Tetragonal Ag2ZnSnS4 from first principles

This crystal was modelled from Cu2ZnSnS4 (P-42c) by replacing Cu by Ag.

How was it computed?
VASP relaxed the cell in r2SCAN, with PBE PAW potentials (S, Zn, Ag, Sn_d), a 520 eV cutoff, Gaussian smearing of 0.02 eV. That geometry also served for the hybrid HSE06 (VASP). A copy was also relaxed with PBEsol (VASP).

Computing times, on virtual CPUs of a shared Intel Xeon server
Method | k-points | One run
r2SCAN (VASP) | 5×5×2 | not given
r2SCAN (GPAW) | 5×5×2 | 10 min on 8 CPUs
PBEsol (VASP) | 5×5×2 | not given
mBEEF (VASP) | 5×5×2 | not given
SOGGA11-X (VASP) | 3×3×1 | not given
HSE06 (VASP) | 3×3×1 | not given
One run is the wall time to compute the 16-atom cell from scratch, at fixed geometry with those k-points, plus any analysis of its bands, orbitals and charges, which differs between methods.

The formation energy's elemental references include the S8 molecule.

Where are the atoms?
data_Ag2ZnSnS4
_symmetry_space_group_name_H-M 'P-42c'
_symmetry_Int_Tables_number 112
_cell_length_a 5.803
_cell_length_b 5.803
_cell_length_c 10.896
_cell_angle_alpha 90
_cell_angle_beta 90
_cell_angle_gamma 90
loop_
_atom_site_label
_atom_site_fract_x
_atom_site_fract_y
_atom_site_fract_z
S1 0.2518 0.2722 0.1208
Ag1 0.5 0 0.25
Ag2 0 0 0
Zn1 0.5 0.5 0
Sn1 0 0.5 0.25

What does the calculation predict?
Band gap (eV): r2SCAN gives 0.78, HSE06 gives 1.51, PBEsol gives 0.26
Formation energy (eV/atom): r2SCAN gives −0.491, PBEsol gives −0.387
Volume per atom (Å³): r2SCAN gives 22.93, PBEsol gives 22.28
Harmonic-mean electron mass (m_e): r2SCAN gives 0.147

In r2SCAN the gap is direct; the valence edge is mainly S p and Ag d. SOGGA11-X typically makes a semiconductor's gap 1.6 eV too wide. The hybrid SOGGA11-X in the program VASP disagrees on the band gap, giving 3.30 eV.

What has been measured?
A sample of this composition has been made, with a cell that fits I-4 (Mangelis et al., 2019).

What is known of its stability?
At 0 K, the machine-learned potential MACE-MPA-0 finds no imaginary vibration in a supercell of 64 atoms.